Relaxed structures: In2AsSb

One point defect at a time was put into In2AsSb: In vacancy (site 3 of 6); Sb-on-In antisite (site 3 of 6); In vacancy (site 6 of 6). The perfect cell has 24 atoms. Its lattice was held, and the atoms relaxed.

In2AsSb (Pm), relaxed in r2SCAN:
{"group": "Pm", "cell": {"a": 6.321, "b": 4.478, "c": 13.466, "beta": 90.01}, "sites": [["As", "1a", 0.0026, 0, 0.6613], ["As", "1a", 0.9985, 0, 0.3313], ["As", "1b", 0.5004, 0.5, 0.1738], ["In", "1a", 0.7347, 0, 0.1767], ["In", "1a", 0.7665, 0, 0.8241], ["In", "1a", 0.7668, 0, 0.4971], ["In", "1b", 0.2337, 0.5, 0.326], ["In", "1b", 0.2347, 0.5, 0.6646], ["In", "1b", 0.266, 0.5, 0.0114], ["Sb", "1a", 0.9978, 0, 0.0052], ["Sb", "1b", 0.4984, 0.5, 0.4957], ["Sb", "1b", 0.5, 0.5, 0.8328]]}

In2AsSb (Pm), relaxed in PBEsol:
{"group": "Pm", "cell": {"a": 6.284, "b": 4.458, "c": 13.408, "beta": 90.01}, "sites": [["As", "1a", 0.0029, 0, 0.6612], ["As", "1a", 0.9987, 0, 0.3313], ["As", "1b", 0.5008, 0.5, 0.1738], ["In", "1a", 0.7348, 0, 0.1766], ["In", "1a", 0.7663, 0, 0.8239], ["In", "1a", 0.7667, 0, 0.4971], ["In", "1b", 0.2336, 0.5, 0.326], ["In", "1b", 0.235, 0.5, 0.6647], ["In", "1b", 0.2656, 0.5, 0.0115], ["Sb", "1a", 0.9974, 0, 0.005], ["Sb", "1b", 0.4984, 0.5, 0.4956], ["Sb", "1b", 0.4998, 0.5, 0.833]]}

In2AsSb (Pm), relaxed in r2SCAN+SOC:
{"group": "Pm", "cell": {"a": 6.318, "b": 4.479, "c": 13.461, "beta": 90.01}, "sites": [["As", "1a", 0.0027, 0, 0.6614], ["As", "1a", 0.9986, 0, 0.3313], ["As", "1b", 0.5005, 0.5, 0.1737], ["In", "1a", 0.7346, 0, 0.1767], ["In", "1a", 0.7663, 0, 0.8241], ["In", "1a", 0.7668, 0, 0.4972], ["In", "1b", 0.2337, 0.5, 0.326], ["In", "1b", 0.2346, 0.5, 0.6646], ["In", "1b", 0.2657, 0.5, 0.0113], ["Sb", "1a", 0.9979, 0, 0.0052], ["Sb", "1b", 0.4985, 0.5, 0.4957], ["Sb", "1b", 0.5001, 0.5, 0.8327]]}

A neutral In vacancy (site 3 of 6) in In2AsSb (Pm), 24-atom cell, relaxed in r2SCAN:
23
Lattice="-6.3214 4.4779 -0.0004 6.3214 4.4779 0.0004 -0.0009 -4.4779 -13.4659" pbc="T T T"
In -1.734 2.239 -13.18
In -1.234 -2.239 -13.017
In -4.684 -0.011 -11.06
In 1.638 0.011 -11.06
As 3.194 2.239 -11.141
As -3.202 2.239 -10.939
As -0.053 0.001 -8.954
As -0.053 4.477 -8.954
In 4.746 2.239 -8.942
In -1.535 2.239 -8.82
In 1.266 0.059 -6.625
Sb 3.079 2.239 -6.642
In 1.266 4.419 -6.625
Sb -3.383 2.239 -6.5
As -0.281 0.157 -4.44
In 4.889 2.239 -4.395
As -0.281 4.32 -4.44
Sb -2.617 2.239 -3.709
In -4.653 4.331 -2.676
In 1.668 4.625 -2.675
Sb 3.129 2.239 -2.15
Sb 0.157 4.62 -0.067
Sb 0.157 8.814 -0.067

A neutral In vacancy (site 3 of 6) in In2AsSb (Pm), 24-atom cell, relaxed in PBEsol:
23
Lattice="-6.2841 4.4579 -0.0005 6.2841 4.4579 0.0005 -0.001 -4.4579 -13.4077" pbc="T T T"
In -1.725 2.229 -13.114
In -1.215 -2.229 -12.967
As 3.174 2.229 -11.096
In -4.664 -0.013 -11.021
In 1.62 0.013 -11.021
As -3.193 2.229 -10.888
As -0.059 0 -8.916
In 4.71 2.229 -8.902
As -0.059 4.458 -8.916
In -1.535 2.229 -8.782
In 1.247 0.066 -6.591
Sb 3.06 2.229 -6.596
In 1.247 4.392 -6.591
Sb -3.376 2.229 -6.486
As -0.294 0.173 -4.403
As -0.294 4.285 -4.403
In 4.849 2.229 -4.348
Sb -2.527 2.229 -3.731
In -4.602 4.282 -2.669
In 1.682 4.634 -2.669
Sb 3.089 2.229 -2.119
Sb 0.166 4.611 -0.085
Sb 0.166 8.763 -0.085

A neutral Sb-on-In antisite (site 3 of 6) in In2AsSb (Pm), 24-atom cell, relaxed in r2SCAN:
24
Lattice="-6.3214 4.4779 -0.0004 6.3214 4.4779 0.0004 -0.0009 -4.4779 -13.4659" pbc="T T T"
Sb -0.003 0.008 -13.384
Sb -0.003 4.47 -13.384
In -1.668 -2.239 -13.272
In -1.698 2.239 -13.314
In -4.648 0.005 -11.091
In 1.674 -0.005 -11.091
As -3.168 2.239 -11.126
As 3.14 2.239 -11.115
In -1.444 2.239 -9.111
In 4.825 2.239 -9.076
As 0.003 -0.015 -9.016
As 0.003 4.492 -9.016
Sb -3.15 2.239 -6.856
In 1.474 -0.01 -6.799
Sb 3.151 2.239 -6.793
In 1.474 4.488 -6.799
As 0.048 -0.139 -4.57
As 0.048 4.616 -4.57
Sb -1.411 2.239 -4.508
In 4.79 2.239 -4.512
In -4.857 4.473 -2.346
In 1.465 4.483 -2.346
Sb -3.192 2.239 -2.179
Sb 3.135 2.239 -2.249

A neutral Sb-on-In antisite (site 3 of 6) in In2AsSb (Pm), 24-atom cell, relaxed in PBEsol:
24
Lattice="-6.2841 4.4579 -0.0005 6.2841 4.4579 0.0005 -0.001 -4.4579 -13.4077" pbc="T T T"
Sb 0.004 0.014 -13.329
Sb 0.004 4.444 -13.329
In -1.646 -2.229 -13.222
In -1.688 2.229 -13.245
As -3.152 2.229 -11.067
As 3.124 2.229 -11.078
In -4.618 0.003 -11.043
In 1.666 -0.003 -11.043
In -1.431 2.229 -9.065
As 0.004 -0.016 -8.976
In 4.798 2.229 -9.045
As 0.004 4.474 -8.976
In 1.463 -0.006 -6.768
Sb -3.134 2.229 -6.82
Sb 3.134 2.229 -6.771
In 1.463 4.464 -6.768
As 0.036 -0.134 -4.55
As 0.036 4.592 -4.55
Sb -1.404 2.229 -4.49
In 4.745 2.229 -4.489
In -4.828 4.454 -2.34
In 1.456 4.461 -2.339
Sb -3.167 2.229 -2.178
Sb 3.116 2.229 -2.226

A neutral In vacancy (site 6 of 6) in In2AsSb (Pm), 24-atom cell, relaxed in r2SCAN:
23
Lattice="-6.3214 4.4779 -0.0004 6.3214 4.4779 0.0004 -0.0009 -4.4779 -13.4659" pbc="T T T"
In -1.771 -2.239 -13.336
Sb 0.005 -0.009 -13.336
Sb 0.005 4.487 -13.336
In -1.708 2.239 -12.929
As 3.108 2.239 -11.074
In -4.767 -0.018 -10.903
In 1.554 0.018 -10.902
As -3.259 2.239 -10.616
In 4.907 2.239 -9.017
As -0.229 0.146 -8.905
As -0.229 4.332 -8.905
Sb -2.813 2.239 -7.63
In 1.545 -0.114 -6.964
In 1.545 4.592 -6.964
Sb 3.136 2.239 -6.748
In -1.332 2.239 -4.881
As 0.09 -0.069 -4.653
As 0.09 4.547 -4.653
In 4.816 2.239 -4.456
Sb -3.077 2.239 -2.473
In -4.838 4.474 -2.358
In 1.484 4.482 -2.357
Sb 3.204 2.239 -2.05

A neutral In vacancy (site 6 of 6) in In2AsSb (Pm), 24-atom cell, relaxed in PBEsol:
23
Lattice="-6.2841 4.4579 -0.0005 6.2841 4.4579 0.0005 -0.001 -4.4579 -13.4077" pbc="T T T"
In -1.779 -2.229 -13.263
Sb -0.02 -0.003 -13.286
Sb -0.02 4.461 -13.286
In -1.733 2.229 -12.882
As 3.07 2.229 -11.005
In -4.782 -0.034 -10.855
In 1.502 0.034 -10.854
As -3.288 2.229 -10.604
In 4.846 2.229 -8.946
As -0.246 0.152 -8.814
As -0.246 4.306 -8.814
Sb -2.621 2.229 -7.773
In 1.599 -0.173 -6.938
In 1.599 4.631 -6.938
Sb 3.098 2.229 -6.684
In -1.299 2.229 -4.828
As 0.109 -0.085 -4.651
As 0.109 4.543 -4.651
In 4.795 2.229 -4.42
Sb -3.059 2.229 -2.454
In -4.818 4.453 -2.344
In 1.466 4.462 -2.343
Sb 3.175 2.229 -2.038

A neutral In vacancy (site 6 of 6) in In2AsSb (Pm), 24-atom cell, relaxed in r2SCAN+SOC:
23
Lattice="-6.3176 4.4786 -0.0004 6.3176 4.4786 0.0004 -0.0009 -4.4786 -13.4608" pbc="T T T"
In -1.762 -2.239 -13.33
Sb 0.005 -0.008 -13.332
Sb 0.005 4.487 -13.332
In -1.7 2.239 -12.922
As 3.105 2.239 -11.074
In -4.762 -0.017 -10.9
In 1.556 0.017 -10.899
As -3.254 2.239 -10.61
In 4.9 2.239 -9.019
As -0.228 0.14 -8.907
As -0.228 4.338 -8.907
Sb -2.812 2.239 -7.629
In 1.54 -0.118 -6.962
In 1.54 4.596 -6.962
Sb 3.131 2.239 -6.748
In -1.329 2.239 -4.86
As 0.087 -0.07 -4.652
As 0.087 4.549 -4.652
In 4.809 2.239 -4.454
Sb -3.081 2.239 -2.468
In -4.833 4.477 -2.357
In 1.485 4.481 -2.356
Sb 3.201 2.239 -2.048
